Relaxed structures: Hf2PdAu3

Films of Hf2PdAu3 with (110) faces were cut to different thicknesses. Each has the bulk's composition, and bare surfaces. The in-plane lattice was held at the bulk's, and all atoms relaxed.

The (110) surface of Hf2PdAu3 (P4mm), 4.9 Å film, relaxed in r2SCAN:
12
Lattice="8.6634 0 0 0 4.9823 0 0 0 15.473" pbc="T T F"
Au 7.189 0 6.432
Au 5.711 2.491 6.388
Au 1.394 0 6.464
Hf 4.266 0 6.607
Pd 2.918 2.491 6.604
Hf 8.62 2.491 6.623
Pd 2.918 0 8.869
Hf 8.62 0 8.851
Hf 4.266 2.491 8.866
Au 1.394 2.491 9.009
Au 7.189 2.491 9.041
Au 5.711 0 9.085

The (110) surface of Hf2PdAu3 (P4mm), 4.9 Å film, relaxed in PBEsol:
12
Lattice="8.6088 0 0 0 4.9483 0 0 0 15.473" pbc="T T F"
Au 7.145 0 6.45
Au 5.676 2.474 6.418
Au 1.384 0 6.476
Hf 4.238 0 6.606
Pd 2.892 2.474 6.617
Hf 8.573 2.474 6.622
Pd 2.892 0 8.856
Hf 8.573 0 8.851
Hf 4.238 2.474 8.867
Au 1.384 2.474 8.997
Au 7.145 2.474 9.023
Au 5.676 0 9.055

The (110) surface of Hf2PdAu3 (P4mm), 7.4 Å film, relaxed in r2SCAN:
18
Lattice="8.6634 0 0 0 4.9823 0 0 0 17.9461" pbc="T T F"
Au 5.699 2.491 6.442
Au 1.408 0 6.513
Hf 4.257 0 6.534
Au 7.202 0 6.48
Hf 8.633 2.491 6.49
Pd 2.889 2.491 6.653
Pd 2.923 0 8.973
Au 5.699 0 8.973
Hf 8.653 0 8.973
Au 1.365 2.491 8.973
Hf 4.26 2.491 8.973
Au 7.214 2.491 8.973
Pd 2.889 2.491 11.293
Au 1.408 0 11.433
Hf 4.257 0 11.412
Au 7.202 0 11.466
Au 5.699 2.491 11.504
Hf 8.633 2.491 11.456

The (110) surface of Hf2PdAu3 (P4mm), 7.4 Å film, relaxed in PBEsol:
18
Lattice="8.6088 0 0 0 4.9483 0 0 0 17.9461" pbc="T T F"
Au 1.398 0 6.535
Hf 4.229 0 6.546
Au 7.155 0 6.503
Au 5.666 2.474 6.477
Hf 8.583 2.474 6.5
Pd 2.866 2.474 6.661
Pd 2.901 0 8.973
Au 5.665 0 8.973
Hf 8.601 0 8.973
Au 1.361 2.474 8.973
Hf 4.233 2.474 8.973
Au 7.17 2.474 8.973
Pd 2.866 2.474 11.285
Au 1.398 0 11.411
Hf 4.229 0 11.4
Au 7.155 0 11.443
Hf 8.583 2.474 11.446
Au 5.666 2.474 11.469

The (110) surface of Hf2PdAu3 (P4mm), 9.9 Å film, relaxed in r2SCAN:
24
Lattice="8.6634 0 0 0 4.9823 0 0 0 20.4191" pbc="T T F"
Au 7.193 0 6.444
Au 5.695 2.491 6.424
Au 1.414 0 6.476
Hf 4.259 0 6.53
Hf 8.636 2.491 6.49
Pd 2.879 2.491 6.642
Hf 8.651 0 8.882
Hf 4.254 2.491 8.931
Pd 2.905 0 8.969
Au 5.707 0 8.987
Au 1.391 2.491 9.011
Au 7.211 2.491 8.971
Au 1.391 0 11.408
Au 7.211 0 11.448
Au 5.707 2.491 11.432
Hf 4.254 0 11.488
Pd 2.905 2.491 11.451
Hf 8.651 2.491 11.537
Pd 2.879 0 13.777
Hf 8.636 0 13.929
Au 1.414 2.491 13.943
Hf 4.259 2.491 13.889
Au 5.695 0 13.995
Au 7.193 2.491 13.975

The (110) surface of Hf2PdAu3 (P4mm), 9.9 Å film, relaxed in PBEsol:
24
Lattice="8.6088 0 0 0 4.9483 0 0 0 20.4191" pbc="T T F"
Au 1.404 0 6.506
Hf 4.231 0 6.546
Au 7.147 0 6.482
Au 5.663 2.474 6.473
Hf 8.587 2.474 6.512
Pd 2.856 2.474 6.661
Hf 8.598 0 8.895
Hf 4.227 2.474 8.945
Pd 2.882 0 8.97
Au 5.673 0 8.993
Au 1.386 2.474 9.02
Au 7.163 2.474 8.987
Au 1.386 0 11.399
Au 7.163 0 11.432
Pd 2.882 2.474 11.449
Au 5.673 2.474 11.426
Hf 4.227 0 11.474
Hf 8.598 2.474 11.524
Pd 2.856 0 13.758
Au 5.663 0 13.946
Hf 8.587 0 13.907
Au 1.404 2.474 13.913
Hf 4.231 2.474 13.873
Au 7.147 2.474 13.937
